Computed properties of Mg4AgPt3Sb4 (P-43m)

Mg4AgPt3Sb4 was derived from MgPtSb (F-43m) by replacing 25% of the Pt by Ag in an ordered pattern.

r2SCAN: meta-GGA DFT (VASP), gave the structure
PBEsol: plane-wave DFT (VASP), relaxed for itself

Computing times, on virtual CPUs of a shared Intel Xeon server
Method | k-points | One run
r2SCAN (VASP) | 5×5×5 | 2 min on 1 CPU
PBEsol (VASP) | 5×5×5 | 58 s on 1 CPU
LAK (VASP) | 5×5×5 | 4.4 min on 1 CPU
r2SCAN-L (VASP) | 5×5×5 | 2.7 min on 2 CPUs
HSE06 (VASP) | 6×6×6 | 13 min on 16 CPUs
One run is the wall time to compute the 12-atom cell from scratch, at fixed geometry with those k-points, plus any analysis of its bands, orbitals and charges, which differs between methods. HSE06 (VASP) takes its exact exchange from every second k-point along each axis.

The thermal expansion is from quasi-harmonic theory to first order, for the perfect crystal. Against 74 measured crystals, r2SCAN's mean coefficient was typically 10% off, and one time in ten 30% or more. PBEsol's was no worse, at 9% and 21%. The phonons were computed in supercells, with k-meshes of their own and a smearing of 0.3 eV. The learned potential's expansion is only a rough guide: typically 10% off PBEsol's, and at times a third or more. A metal's electrons add a small part, which the learned potential leaves out. The heat capacity is that of harmonic phonons and any free electrons at the static lattice, with the work of expansion. Against 65 measured crystals, the heat capacity in r2SCAN or PBEsol was typically 1.5% off, and one time in ten 5% or more.

The crystal is cubic (P-43m). Its primitive cell in POSCAR format:
Mg4AgPt3Sb4
1.0
0 6.3377 0
0 0 6.3377
6.3377 0 0
Mg Sb Ag Pt
4 4 1 3
Direct
0.0067 0.0067 0.0067
0.0067 0.4933 0.4933
0.4933 0.0067 0.4933
0.4933 0.4933 0.0067
0.4958 0.4958 0.4958
0.4958 0.0042 0.0042
0.0042 0.4958 0.0042
0.0042 0.0042 0.4958
0.75 0.75 0.75
0.75 0.25 0.25
0.25 0.75 0.25
0.25 0.25 0.75

At 0 K, r2SCAN finds no imaginary vibration at the zone centre.

Formation energy (eV/atom): r2SCAN gives −0.674, PBEsol gives −0.603
Volume per atom (Å³): r2SCAN gives 21.21, PBEsol gives 21.06
Mean linear thermal expansion coefficient at 300 K (10⁻⁶/K): r2SCAN gives 12.5, PBEsol gives 12.2
Heat capacity at constant pressure at 300 K (J/(K·mol of atoms)): r2SCAN gives 24.4, PBEsol gives 24.4

It has no band gap in r2SCAN, and the states at the Fermi level are mainly Pt d and Sb p. It has none in HSE06 either.